Relaxed structures: NiMoO4

In NiMoO4, every Ni atom was replaced by Pd or Pt. Each began in the structure of NiMoO4, and the atoms and the lattice relaxed within its symmetry.

PdMoO4 (P2/c), relaxed in PBEsol (VASP):
{"group": "P2/c", "cell": {"a": 4.635, "b": 5.797, "c": 4.975, "beta": 91.2}, "sites": [["Mo", "2f", 0.5, 0.3346, 0.25], ["O", "4g", 0.2426, 0.133, 0.0942], ["O", "4g", 0.2792, 0.3953, 0.5657], ["Pd", "2e", 0, 0.1553, 0.75]]}

PtMoO4 (P2/c), relaxed in PBEsol (VASP):
{"group": "P2/c", "cell": {"a": 4.574, "b": 5.681, "c": 5.054, "beta": 91.35}, "sites": [["Mo", "2f", 0.5, 0.3565, 0.25], ["O", "4g", 0.243, 0.1292, 0.0913], ["O", "4g", 0.2656, 0.3858, 0.5768], ["Pt", "2e", 0, 0.1449, 0.75]]}

PtMoO4 (P2/c), held on the lattice of NiMoO4, relaxed in r2SCAN (VASP):
{"group": "P2/c", "cell": {"a": 4.572, "b": 5.668, "c": 4.865, "beta": 90.84}, "sites": [["Mo", "2f", 0.5, 0.3756, 0.25], ["O", "4g", 0.2482, 0.1298, 0.4128], ["O", "4g", 0.252, 0.3809, 0.907], ["Pt", "2e", 0, 0.1358, 0.75]]}

PtMoO4 (P2/c), held on the lattice of NiMoO4, relaxed in PBEsol (VASP):
{"group": "P2/c", "cell": {"a": 4.508, "b": 5.611, "c": 4.858, "beta": 90.66}, "sites": [["Mo", "2f", 0.5, 0.3751, 0.25], ["O", "4g", 0.2498, 0.1291, 0.414], ["O", "4g", 0.2501, 0.3807, 0.9099], ["Pt", "2e", 0, 0.1349, 0.75]]}
